Relaxed structures: TiNb2

In TiNb2, every Ti atom was replaced by Zr, Hf or Ta. Each began in the structure of TiNb2, and the atoms and the lattice relaxed within its symmetry.

TiNb2 (Cmcm), relaxed in BLYP (VASP):
{"group": "Cmcm", "cell": {"a": 3.378, "b": 13.249, "c": 4.922}, "sites": [["Nb", "4c", 0, 0.2454, 0.25], ["Nb", "4c", 0, 0.4159, 0.75], ["Ti", "4c", 0, 0.0827, 0.75]]}

TiNb2 (Cmcm), relaxed in r2SCAN+SOC (our DFT code):
{"group": "Cmcm", "cell": {"a": 3.343, "b": 13.088, "c": 4.841}, "sites": [["Nb", "4c", 0, 0.2454, 0.25], ["Nb", "4c", 0, 0.4156, 0.75], ["Ti", "4c", 0, 0.083, 0.75]]}

TiNb2 (Cmcm), relaxed in SCAN+rVV10 (VASP):
{"group": "Cmcm", "cell": {"a": 3.323, "b": 13.077, "c": 4.813}, "sites": [["Nb", "4c", 0, 0.2452, 0.25], ["Nb", "4c", 0, 0.4154, 0.75], ["Ti", "4c", 0, 0.083, 0.75]]}

ZrNb2 (Cmcm), relaxed in PBEsol (our DFT code):
{"group": "Cmcm", "cell": {"a": 3.364, "b": 13.698, "c": 4.934}, "sites": [["Nb", "4c", 0, 0.2444, 0.25], ["Nb", "4c", 0, 0.4039, 0.75], ["Zr", "4c", 0, 0.0827, 0.75]]}

ZrNb2 (Cmcm), relaxed in HISS (our DFT code):
{"group": "Cmcm", "cell": {"a": 3.407, "b": 13.959, "c": 4.977}, "sites": [["Nb", "4c", 0, 0.2464, 0.25], ["Nb", "4c", 0, 0.3972, 0.75], ["Zr", "4c", 0, 0.0809, 0.75]]}

ZrNb2 (Cmcm), relaxed in HSE06 (our DFT code):
{"group": "Cmcm", "cell": {"a": 3.383, "b": 13.844, "c": 5.008}, "sites": [["Nb", "4c", 0, 0.2443, 0.25], ["Nb", "4c", 0, 0.3996, 0.75], ["Zr", "4c", 0, 0.0818, 0.75]]}

TaNb2 (Cmcm), relaxed in PBEsol (our DFT code):
{"group": "Cmcm", "cell": {"a": 3.283, "b": 13.851, "c": 4.636}, "sites": [["Nb", "4c", 0, 0.2488, 0.25], ["Nb", "4c", 0, 0.4161, 0.75], ["Ta", "4c", 0, 0.0825, 0.75]]}

TaNb2 (Cmcm), relaxed in BLYP (VASP):
{"group": "Cmcm", "cell": {"a": 3.359, "b": 14.137, "c": 4.761}, "sites": [["Nb", "4c", 0, 0.2488, 0.25], ["Nb", "4c", 0, 0.4161, 0.75], ["Ta", "4c", 0, 0.0825, 0.75]]}

TaNb2 (Cmcm), relaxed in r2SCAN+SOC (our DFT code):
{"group": "Cmcm", "cell": {"a": 3.307, "b": 13.962, "c": 4.684}, "sites": [["Nb", "4c", 0, 0.2487, 0.25], ["Nb", "4c", 0, 0.416, 0.75], ["Ta", "4c", 0, 0.0823, 0.75]]}

TaNb2 (Cmcm), relaxed in SCAN+rVV10 (VASP):
{"group": "Cmcm", "cell": {"a": 3.288, "b": 13.852, "c": 4.652}, "sites": [["Nb", "4c", 0, 0.2494, 0.25], ["Nb", "4c", 0, 0.4167, 0.75], ["Ta", "4c", 0, 0.0825, 0.75]]}

TaNb2 (Cmcm), relaxed in HISS (our DFT code):
{"group": "Cmcm", "cell": {"a": 3.3, "b": 13.971, "c": 4.677}, "sites": [["Nb", "4c", 0, 0.2484, 0.25], ["Nb", "4c", 0, 0.4155, 0.75], ["Ta", "4c", 0, 0.0826, 0.75]]}

TaNb2 (Cmcm), relaxed in HSE06 (our DFT code):
{"group": "Cmcm", "cell": {"a": 3.304, "b": 14.012, "c": 4.651}, "sites": [["Nb", "4c", 0, 0.2484, 0.25], ["Nb", "4c", 0, 0.4158, 0.75], ["Ta", "4c", 0, 0.0822, 0.75]]}

HfNb2 (Cmcm), held on the lattice of TiNb2, relaxed in r2SCAN (our DFT code):
{"group": "Cmcm", "cell": {"a": 3.342, "b": 13.094, "c": 4.841}, "sites": [["Hf", "4c", 0, 0.0821, 0.75], ["Nb", "4c", 0, 0.2435, 0.25], ["Nb", "4c", 0, 0.4069, 0.75]]}

HfNb2 (Cmcm), held on the lattice of TiNb2, relaxed in PBEsol (our DFT code):
{"group": "Cmcm", "cell": {"a": 3.301, "b": 13.061, "c": 4.759}, "sites": [["Hf", "4c", 0, 0.0822, 0.75], ["Nb", "4c", 0, 0.2442, 0.25], ["Nb", "4c", 0, 0.4079, 0.75]]}

HfNb2 (Cmcm), held on the lattice of TiNb2, relaxed in HISS (our DFT code):
{"group": "Cmcm", "cell": {"a": 3.339, "b": 12.923, "c": 4.881}, "sites": [["Hf", "4c", 0, 0.082, 0.75], ["Nb", "4c", 0, 0.2428, 0.25], ["Nb", "4c", 0, 0.4045, 0.75]]}

HfNb2 (Cmcm), held on the lattice of TiNb2, relaxed in HSE06 (our DFT code):
{"group": "Cmcm", "cell": {"a": 3.322, "b": 12.97, "c": 4.876}, "sites": [["Hf", "4c", 0, 0.082, 0.75], ["Nb", "4c", 0, 0.2427, 0.25], ["Nb", "4c", 0, 0.4053, 0.75]]}
